Relaxed structures: Ag3In

A uniaxial stress strained Ag3In along [110]. Positive strain is tensile. The atoms and the rest of the lattice relaxed, so that the only stress is the imposed one.

Ag3In (Pm-3m), relaxed in vdW-DF2 (VASP):
{"group": "Pm-3m", "cell": {"a": 4.427}, "sites": [["Ag", "3c", 0, 0.5, 0.5], ["In", "1a", 0, 0, 0]]}

Ag3In (Pm-3m), relaxed in vdW-DF-cx (SIESTA):
{"group": "Pm-3m", "cell": {"a": 4.173}, "sites": [["Ag", "3c", 0, 0.5, 0.5], ["In", "1a", 0, 0, 0]]}

Ag3In (Pm-3m), -1.2% uniaxial strain along [110], relaxed in r2SCAN (VASP):
{"group": "Cmmm", "cell": {"a": 5.852, "b": 5.896, "c": 4.248}, "sites": [["Ag", "2b", 0, 0.5, 0], ["Ag", "4f", 0.25, 0.25, 0.5], ["In", "2a", 0, 0, 0]]}

Ag3In (Pm-3m), -1.2% uniaxial strain along [110], relaxed in PBEsol (GPAW):
{"group": "Cmmm", "cell": {"a": 5.777, "b": 5.834, "c": 4.182}, "sites": [["Ag", "2b", 0, 0.5, 0], ["Ag", "4f", 0.25, 0.25, 0.5], ["In", "2a", 0, 0, 0]]}

Ag3In (Pm-3m), -1.2% uniaxial strain along [110], relaxed in vdW-DF-cx (SIESTA):
{"group": "Cmmm", "cell": {"a": 5.831, "b": 5.875, "c": 4.229}, "sites": [["Ag", "2b", 0, 0.5, 0], ["Ag", "4f", 0.25, 0.25, 0.5], ["In", "2a", 0, 0, 0]]}

Ag3In (Pm-3m), +1.2% uniaxial strain along [110], relaxed in r2SCAN (VASP):
{"group": "Cmmm", "cell": {"a": 5.94, "b": 5.994, "c": 4.137}, "sites": [["Ag", "2b", 0, 0.5, 0], ["Ag", "4f", 0.25, 0.25, 0.5], ["In", "2a", 0, 0, 0]]}

Ag3In (Pm-3m), +1.2% uniaxial strain along [110], relaxed in PBEsol (GPAW):
{"group": "Cmmm", "cell": {"a": 5.866, "b": 5.917, "c": 4.083}, "sites": [["Ag", "2b", 0, 0.5, 0], ["Ag", "4f", 0.25, 0.25, 0.5], ["In", "2a", 0, 0, 0]]}

Ag3In (Pm-3m), +1.2% uniaxial strain along [110], relaxed in vdW-DF-cx (SIESTA):
{"group": "Cmmm", "cell": {"a": 5.919, "b": 5.972, "c": 4.121}, "sites": [["Ag", "2b", 0, 0.5, 0], ["Ag", "4f", 0.25, 0.25, 0.5], ["In", "2a", 0, 0, 0]]}

Ag3In (Pm-3m), +2.4% uniaxial strain along [110], relaxed in r2SCAN (VASP):
{"group": "Cmmm", "cell": {"a": 5.94, "b": 6.065, "c": 4.101}, "sites": [["Ag", "2b", 0, 0.5, 0], ["Ag", "4f", 0.25, 0.25, 0.5], ["In", "2a", 0, 0, 0]]}

Ag3In (Pm-3m), +2.4% uniaxial strain along [110], relaxed in PBEsol (GPAW):
{"group": "Cmmm", "cell": {"a": 5.867, "b": 5.987, "c": 4.046}, "sites": [["Ag", "2b", 0, 0.5, 0], ["Ag", "4f", 0.25, 0.25, 0.5], ["In", "2a", 0, 0, 0]]}

Ag3In (Pm-3m), +2.4% uniaxial strain along [110], relaxed in vdW-DF2 (VASP):
{"group": "Cmmm", "cell": {"a": 6.281, "b": 6.411, "c": 4.327}, "sites": [["Ag", "2b", 0, 0.5, 0], ["Ag", "4f", 0.25, 0.25, 0.5], ["In", "2a", 0, 0, 0]]}

Ag3In (Pm-3m), +2.4% uniaxial strain along [110], relaxed in vdW-DF-cx (SIESTA):
{"group": "Cmmm", "cell": {"a": 5.93, "b": 6.043, "c": 4.075}, "sites": [["Ag", "2b", 0, 0.5, 0], ["Ag", "4f", 0.25, 0.25, 0.5], ["In", "2a", 0, 0, 0]]}

Ag3In (Pm-3m), +2.4% uniaxial strain along [110], other dimensions held, relaxed in r2SCAN (VASP):
{"group": "Cmmm", "cell": {"a": 5.923, "b": 6.065, "c": 4.188}, "sites": [["Ag", "2b", 0, 0.5, 0], ["Ag", "4f", 0.25, 0.25, 0.5], ["In", "2a", 0, 0, 0]]}

Ag3In (Pm-3m), +2.4% uniaxial strain along [110], other dimensions held, relaxed in PBEsol (GPAW):
{"group": "Cmmm", "cell": {"a": 5.847, "b": 5.987, "c": 4.134}, "sites": [["Ag", "2b", 0, 0.5, 0], ["Ag", "4f", 0.25, 0.25, 0.5], ["In", "2a", 0, 0, 0]]}

Ag3In (Pm-3m), +2.4% uniaxial strain along [110], other dimensions held, relaxed in vdW-DF2 (VASP):
{"group": "Cmmm", "cell": {"a": 6.261, "b": 6.411, "c": 4.427}, "sites": [["Ag", "2b", 0, 0.5, 0], ["Ag", "4f", 0.25, 0.25, 0.5], ["In", "2a", 0, 0, 0]]}

Ag3In (Pm-3m), +2.4% uniaxial strain along [110], other dimensions held, relaxed in vdW-DF-cx (SIESTA):
{"group": "Cmmm", "cell": {"a": 5.902, "b": 6.043, "c": 4.173}, "sites": [["Ag", "2b", 0, 0.5, 0], ["Ag", "4f", 0.25, 0.25, 0.5], ["In", "2a", 0, 0, 0]]}
